Relaxed structures: Zn2SSe

A uniaxial stress strained Zn2SSe along [0001]. Positive strain is tensile. The atoms and the rest of the lattice relaxed, so that the only stress is the imposed one.

Zn2SSe (P3m1), relaxed in AM05 (SIESTA):
{"group": "P3m1", "cell": {"a": 3.921, "c": 6.433}, "sites": [["S", "1b", "1/3", "2/3", 0.112], ["Se", "1a", 0, 0, 0.6164], ["Zn", "1a", 0, 0, 0.0019], ["Zn", "1b", "1/3", "2/3", 0.4749]]}

Zn2SSe (P3m1), +0.75% uniaxial strain along [0001], relaxed in r2SCAN (VASP):
{"group": "P3m1", "cell": {"a": 3.894, "c": 6.46}, "sites": [["S", "1b", "1/3", "2/3", 0.1137], ["Se", "1a", 0, 0, 0.6167], ["Zn", "1a", 0, 0, 0.9986], ["Zn", "1b", "1/3", "2/3", 0.4761]]}

Zn2SSe (P3m1), +0.75% uniaxial strain along [0001], relaxed in PBEsol (Quantum ESPRESSO):
{"group": "P3m1", "cell": {"a": 3.867, "c": 6.418}, "sites": [["S", "1b", "1/3", "2/3", 0.1135], ["Se", "1a", 0, 0, 0.6171], ["Zn", "1a", 0, 0, 0.9989], ["Zn", "1b", "1/3", "2/3", 0.4756]]}

Zn2SSe (P3m1), +0.75% uniaxial strain along [0001], relaxed in LDA (GPAW):
{"group": "P3m1", "cell": {"a": 3.816, "c": 6.341}, "sites": [["S", "1b", "1/3", "2/3", 0.1136], ["Se", "1a", 0, 0, 0.6173], ["Zn", "1a", 0, 0, 0.9988], ["Zn", "1b", "1/3", "2/3", 0.4754]]}

Zn2SSe (P3m1), +0.75% uniaxial strain along [0001], relaxed in AM05 (SIESTA):
{"group": "P3m1", "cell": {"a": 3.914, "c": 6.48}, "sites": [["S", "1b", "1/3", "2/3", 0.1129], ["Se", "1a", 0, 0, 0.6169], ["Zn", "1a", 0, 0, 0.0007], ["Zn", "1b", "1/3", "2/3", 0.4745]]}

Zn2SSe (P3m1), +1.5% uniaxial strain along [0001], relaxed in r2SCAN (VASP):
{"group": "P3m1", "cell": {"a": 3.887, "c": 6.508}, "sites": [["S", "1b", "1/3", "2/3", 0.1145], ["Se", "1a", 0, 0, 0.6173], ["Zn", "1a", 0, 0, 0.9976], ["Zn", "1b", "1/3", "2/3", 0.4756]]}

Zn2SSe (P3m1), +1.5% uniaxial strain along [0001], relaxed in PBEsol (Quantum ESPRESSO):
{"group": "P3m1", "cell": {"a": 3.861, "c": 6.466}, "sites": [["S", "1b", "1/3", "2/3", 0.1143], ["Se", "1a", 0, 0, 0.6178], ["Zn", "1a", 0, 0, 0.9981], ["Zn", "1b", "1/3", "2/3", 0.4749]]}

Zn2SSe (P3m1), +1.5% uniaxial strain along [0001], relaxed in LDA (GPAW):
{"group": "P3m1", "cell": {"a": 3.81, "c": 6.388}, "sites": [["S", "1b", "1/3", "2/3", 0.1145], ["Se", "1a", 0, 0, 0.618], ["Zn", "1a", 0, 0, 0.9979], ["Zn", "1b", "1/3", "2/3", 0.4747]]}

Zn2SSe (P3m1), +1.5% uniaxial strain along [0001], relaxed in AM05 (SIESTA):
{"group": "P3m1", "cell": {"a": 3.906, "c": 6.528}, "sites": [["S", "1b", "1/3", "2/3", 0.1138], ["Se", "1a", 0, 0, 0.6176], ["Zn", "1a", 0, 0, 0.9999], ["Zn", "1b", "1/3", "2/3", 0.4738]]}

Zn2SSe (P3m1), +2.25% uniaxial strain along [0001], relaxed in r2SCAN (VASP):
{"group": "P3m1", "cell": {"a": 3.881, "c": 6.556}, "sites": [["S", "1b", "1/3", "2/3", 0.1153], ["Se", "1a", 0, 0, 0.6179], ["Zn", "1a", 0, 0, 0.9969], ["Zn", "1b", "1/3", "2/3", 0.475]]}

Zn2SSe (P3m1), +2.25% uniaxial strain along [0001], relaxed in PBEsol (Quantum ESPRESSO):
{"group": "P3m1", "cell": {"a": 3.854, "c": 6.514}, "sites": [["S", "1b", "1/3", "2/3", 0.1151], ["Se", "1a", 0, 0, 0.6184], ["Zn", "1a", 0, 0, 0.9974], ["Zn", "1b", "1/3", "2/3", 0.4742]]}

Zn2SSe (P3m1), +2.25% uniaxial strain along [0001], relaxed in LDA (GPAW):
{"group": "P3m1", "cell": {"a": 3.803, "c": 6.435}, "sites": [["S", "1b", "1/3", "2/3", 0.1153], ["Se", "1a", 0, 0, 0.6186], ["Zn", "1a", 0, 0, 0.9972], ["Zn", "1b", "1/3", "2/3", 0.474]]}

Zn2SSe (P3m1), +2.25% uniaxial strain along [0001], relaxed in AM05 (SIESTA):
{"group": "P3m1", "cell": {"a": 3.9, "c": 6.577}, "sites": [["S", "1b", "1/3", "2/3", 0.1146], ["Se", "1a", 0, 0, 0.6182], ["Zn", "1a", 0, 0, 0.9993], ["Zn", "1b", "1/3", "2/3", 0.473]]}

Zn2SSe (P3m1), +2.25% uniaxial strain along [0001], other dimensions held, relaxed in r2SCAN (VASP):
{"group": "P3m1", "cell": {"a": 3.901, "c": 6.556}, "sites": [["S", "1b", "1/3", "2/3", 0.1149], ["Se", "1a", 0, 0, 0.6174], ["Zn", "1a", 0, 0, 0.9976], ["Zn", "1b", "1/3", "2/3", 0.4753]]}

Zn2SSe (P3m1), +2.25% uniaxial strain along [0001], other dimensions held, relaxed in PBEsol (Quantum ESPRESSO):
{"group": "P3m1", "cell": {"a": 3.875, "c": 6.514}, "sites": [["S", "1b", "1/3", "2/3", 0.1147], ["Se", "1a", 0, 0, 0.6178], ["Zn", "1a", 0, 0, 0.9979], ["Zn", "1b", "1/3", "2/3", 0.4747]]}

Zn2SSe (P3m1), +2.25% uniaxial strain along [0001], other dimensions held, relaxed in LDA (GPAW):
{"group": "P3m1", "cell": {"a": 3.824, "c": 6.435}, "sites": [["S", "1b", "1/3", "2/3", 0.1148], ["Se", "1a", 0, 0, 0.6179], ["Zn", "1a", 0, 0, 0.9977], ["Zn", "1b", "1/3", "2/3", 0.4747]]}

Zn2SSe (P3m1), +2.25% uniaxial strain along [0001], other dimensions held, relaxed in AM05 (SIESTA):
{"group": "P3m1", "cell": {"a": 3.921, "c": 6.577}, "sites": [["S", "1b", "1/3", "2/3", 0.1141], ["Se", "1a", 0, 0, 0.6176], ["Zn", "1a", 0, 0, 0.9998], ["Zn", "1b", "1/3", "2/3", 0.4736]]}
